InZnAs (F-43m)

InZnAs was modelled from LiZnN (F-43m) by replacing N by As, then replacing Li by In.

Method
The geometry is from PBEsol (VASP, 520 eV cutoff) under symmetry constraints. Values from the machine-learned potential SevenNet-l3i5 follow a separate relaxation.

Computing times, on virtual CPUs of a shared server
Method | k-points | One run
PBEsol (VASP) | 12×12×12 | 53 s on 1 CPU
r2SCAN (VASP) | 12×12×12 | 3.3 min on 2 CPUs
SevenNet-l3i5 | n/a | under 1 s on 1 CPU
One run is the wall time to compute the 3-atom cell from scratch, at fixed geometry with those k-points, plus any analysis of its bands, orbitals and charges, which differs between methods.

A machine-learned potential finds that this structure, once disturbed, distorts and gains at least 103 meV per atom. The density of states is a broadened average over interpolated bands, and can be 20% or more from the value at the Fermi level itself. PBEsol: This metal's shear constants change too much with the k-mesh or smearing to give. The Fermi velocity is from interpolated bands, which at times puts it 10 to 20% too low.

Structure
data_InZnAs
_symmetry_space_group_name_H-M 'F-43m'
_symmetry_Int_Tables_number 216
_cell_length_a 6.518
_cell_length_b 6.518
_cell_length_c 6.518
_cell_angle_alpha 90
_cell_angle_beta 90
_cell_angle_gamma 90
loop_
_atom_site_label
_atom_site_fract_x
_atom_site_fract_y
_atom_site_fract_z
In1 0.25 0.25 0.75
As1 0 0 0
Zn1 0.25 0.25 0.25

Properties
Property | PBEsol | SevenNet-l3i5
Formation energy (eV/atom) | 0.144 | 0.113
Volume per atom (Å³) | 23.07 | 24.95
Density of states at E_F (states/eV per atom) | 0.32 | n/a
Highest phonon at Γ (cm⁻¹) | 135 | 110
Mean Fermi velocity (10⁵ m/s) | 8.5 | n/a

It has no band gap in PBEsol.

Stability
At 0 K, SevenNet-l3i5 finds it unstable against strain. In PBEsol it is unstable against its elements.